Relaxed structures: Co6Ni7Cu

The amount of Ag in Co6Ni7Cu was varied, by putting it in place of one Ni atom (site 6 of 7) in cells of 42 and 14 atoms. In each cell the atoms and the lattice relaxed.

Ag substituting for Ni (site 6 of 7) in Co6Ni7Cu (P3m1), 4.76% Ag, spin-polarized, relaxed in PBEsol:
{"group": "P31m", "cell": {"a": 4.272, "c": 28.186}, "sites": [["Ag", "1a", 0, 0, 0.8931], ["Co", "1a", 0, 0, 0.0372], ["Co", "1a", 0, 0, 0.4647], ["Co", "1a", 0, 0, 0.6071], ["Co", "2b", "1/3", "2/3", 0.0378], ["Co", "2b", "1/3", "2/3", 0.4647], ["Co", "2b", "1/3", "2/3", 0.6071], ["Co", "3c", 0, 0.333, 0.6761], ["Co", "3c", 0, 0.3333, 0.3964], ["Co", "3c", 0, 0.3406, 0.8175], ["Cu", "1a", 0, 0, 0.3224], ["Cu", "2b", "1/3", "2/3", 0.3224], ["Ni", "1a", 0, 0, 0.1787], ["Ni", "1a", 0, 0, 0.7476], ["Ni", "2b", "1/3", "2/3", 0.1787], ["Ni", "2b", "1/3", "2/3", 0.747], ["Ni", "2b", "1/3", "2/3", 0.8913], ["Ni", "3c", 0, 0.3329, 0.1074], ["Ni", "3c", 0, 0.3333, 0.5359], ["Ni", "3c", 0, 0.3334, 0.2493], ["Ni", "3c", 0, 0.3415, 0.9678]]}

Ag substituting for Ni (site 6 of 7) in Co6Ni7Cu (P3m1), 14.3% Ag, spin-polarized, relaxed in PBEsol:
14
Lattice="2.4991 0 0 -1.2496 2.1643 0 0 0 28.4047" pbc="T T T"
Co 0 1.443 1.228
Ni 1.25 0.721 3.179
Ni 0 1.443 5.17
Ni 1.25 0.721 7.142
Cu 0 1.443 9.184
Co 1.25 0.721 11.254
Co 0 1.443 13.163
Ni 1.25 0.721 15.155
Co 0 1.443 17.145
Co 1.25 0.721 19.077
Ni 0 1.443 21.066
Co 1.25 0.721 23.015
Ag 0 1.443 25.365
Ni 1.25 0.721 27.691
